Relaxed structures: Al5BN6

Hydrostatic pressure was applied to Al5BN6. The atoms and the lattice relaxed at each pressure.

Al5BN6 (P3m1), at 2.5 GPa, relaxed in r2SCAN (VASP):
{"group": "P3m1", "cell": {"a": 3.021, "c": 14.565}, "sites": [["Al", "1b", "1/3", "2/3", 0.3384], ["Al", "1b", "1/3", "2/3", 0.9934], ["Al", "1c", "2/3", "1/3", 0.1659], ["Al", "1c", "2/3", "1/3", 0.5107], ["Al", "1c", "2/3", "1/3", 0.8207], ["B", "1b", "1/3", "2/3", 0.6762], ["N", "1b", "1/3", "2/3", 0.1222], ["N", "1b", "1/3", "2/3", 0.4672], ["N", "1b", "1/3", "2/3", 0.7799], ["N", "1c", "2/3", "1/3", 0.2947], ["N", "1c", "2/3", "1/3", 0.6409], ["N", "1c", "2/3", "1/3", 0.9496]]}

Al5BN6 (P3m1), at 2.5 GPa, relaxed in PBEsol (VASP):
{"group": "P3m1", "cell": {"a": 3.024, "c": 14.604}, "sites": [["Al", "1b", "1/3", "2/3", 0.3386], ["Al", "1b", "1/3", "2/3", 0.9934], ["Al", "1c", "2/3", "1/3", 0.166], ["Al", "1c", "2/3", "1/3", 0.5111], ["Al", "1c", "2/3", "1/3", 0.8206], ["B", "1b", "1/3", "2/3", 0.6758], ["N", "1b", "1/3", "2/3", 0.1222], ["N", "1b", "1/3", "2/3", 0.4674], ["N", "1b", "1/3", "2/3", 0.7793], ["N", "1c", "2/3", "1/3", 0.2948], ["N", "1c", "2/3", "1/3", 0.6414], ["N", "1c", "2/3", "1/3", 0.9494]]}

Al5BN6 (P3m1), at 5 GPa, relaxed in r2SCAN (VASP):
{"group": "P3m1", "cell": {"a": 3.01, "c": 14.516}, "sites": [["Al", "1b", "1/3", "2/3", 0.3384], ["Al", "1b", "1/3", "2/3", 0.9935], ["Al", "1c", "2/3", "1/3", 0.1659], ["Al", "1c", "2/3", "1/3", 0.5107], ["Al", "1c", "2/3", "1/3", 0.8208], ["B", "1b", "1/3", "2/3", 0.6761], ["N", "1b", "1/3", "2/3", 0.1223], ["N", "1b", "1/3", "2/3", 0.4672], ["N", "1b", "1/3", "2/3", 0.7799], ["N", "1c", "2/3", "1/3", 0.2947], ["N", "1c", "2/3", "1/3", 0.6409], ["N", "1c", "2/3", "1/3", 0.9497]]}

Al5BN6 (P3m1), at 5 GPa, relaxed in PBEsol (VASP):
{"group": "P3m1", "cell": {"a": 3.013, "c": 14.554}, "sites": [["Al", "1b", "1/3", "2/3", 0.3386], ["Al", "1b", "1/3", "2/3", 0.9935], ["Al", "1c", "2/3", "1/3", 0.166], ["Al", "1c", "2/3", "1/3", 0.5112], ["Al", "1c", "2/3", "1/3", 0.8206], ["B", "1b", "1/3", "2/3", 0.6757], ["N", "1b", "1/3", "2/3", 0.1222], ["N", "1b", "1/3", "2/3", 0.4674], ["N", "1b", "1/3", "2/3", 0.7793], ["N", "1c", "2/3", "1/3", 0.2948], ["N", "1c", "2/3", "1/3", 0.6413], ["N", "1c", "2/3", "1/3", 0.9494]]}

Al5BN6 (P3m1), at 7.5 GPa, relaxed in r2SCAN (VASP):
{"group": "P3m1", "cell": {"a": 3.0, "c": 14.47}, "sites": [["Al", "1b", "1/3", "2/3", 0.3384], ["Al", "1b", "1/3", "2/3", 0.9935], ["Al", "1c", "2/3", "1/3", 0.166], ["Al", "1c", "2/3", "1/3", 0.5107], ["Al", "1c", "2/3", "1/3", 0.8208], ["B", "1b", "1/3", "2/3", 0.6759], ["N", "1b", "1/3", "2/3", 0.1223], ["N", "1b", "1/3", "2/3", 0.4672], ["N", "1b", "1/3", "2/3", 0.7799], ["N", "1c", "2/3", "1/3", 0.2947], ["N", "1c", "2/3", "1/3", 0.6409], ["N", "1c", "2/3", "1/3", 0.9497]]}

Al5BN6 (P3m1), at 7.5 GPa, relaxed in PBEsol (VASP):
{"group": "P3m1", "cell": {"a": 3.002, "c": 14.506}, "sites": [["Al", "1b", "1/3", "2/3", 0.3387], ["Al", "1b", "1/3", "2/3", 0.9935], ["Al", "1c", "2/3", "1/3", 0.1661], ["Al", "1c", "2/3", "1/3", 0.5112], ["Al", "1c", "2/3", "1/3", 0.8207], ["B", "1b", "1/3", "2/3", 0.6755], ["N", "1b", "1/3", "2/3", 0.1222], ["N", "1b", "1/3", "2/3", 0.4674], ["N", "1b", "1/3", "2/3", 0.7793], ["N", "1c", "2/3", "1/3", 0.2948], ["N", "1c", "2/3", "1/3", 0.6413], ["N", "1c", "2/3", "1/3", 0.9494]]}

Al5BN6 (P3m1), at 10 GPa, relaxed in r2SCAN (VASP):
{"group": "P3m1", "cell": {"a": 2.99, "c": 14.425}, "sites": [["Al", "1b", "1/3", "2/3", 0.3384], ["Al", "1b", "1/3", "2/3", 0.9936], ["Al", "1c", "2/3", "1/3", 0.166], ["Al", "1c", "2/3", "1/3", 0.5107], ["Al", "1c", "2/3", "1/3", 0.8209], ["B", "1b", "1/3", "2/3", 0.6758], ["N", "1b", "1/3", "2/3", 0.1223], ["N", "1b", "1/3", "2/3", 0.4672], ["N", "1b", "1/3", "2/3", 0.7799], ["N", "1c", "2/3", "1/3", 0.2947], ["N", "1c", "2/3", "1/3", 0.6409], ["N", "1c", "2/3", "1/3", 0.9497]]}

Al5BN6 (P3m1), at 10 GPa, relaxed in PBEsol (VASP):
{"group": "P3m1", "cell": {"a": 2.992, "c": 14.46}, "sites": [["Al", "1b", "1/3", "2/3", 0.3387], ["Al", "1b", "1/3", "2/3", 0.9936], ["Al", "1c", "2/3", "1/3", 0.1661], ["Al", "1c", "2/3", "1/3", 0.5112], ["Al", "1c", "2/3", "1/3", 0.8207], ["B", "1b", "1/3", "2/3", 0.6753], ["N", "1b", "1/3", "2/3", 0.1222], ["N", "1b", "1/3", "2/3", 0.4673], ["N", "1b", "1/3", "2/3", 0.7793], ["N", "1c", "2/3", "1/3", 0.2948], ["N", "1c", "2/3", "1/3", 0.6414], ["N", "1c", "2/3", "1/3", 0.9495]]}
